Relaxed structures: BaZn2P2

In BaZn2P2, every Zn atom was replaced by Ge, Sn or Hg. Each began in the structure of BaZn2P2, and the atoms and the lattice relaxed within its symmetry.

BaSn2P2 (I4/mmm), held on the lattice of BaZn2P2, relaxed in PBEsol (GPAW):
{"group": "I4/mmm", "cell": {"a": 3.972, "c": 13.028}, "sites": [["Ba", "2a", 0, 0, 0], ["P", "4e", 0, 0, 0.4175], ["Sn", "4d", 0, 0.5, 0.25]]}
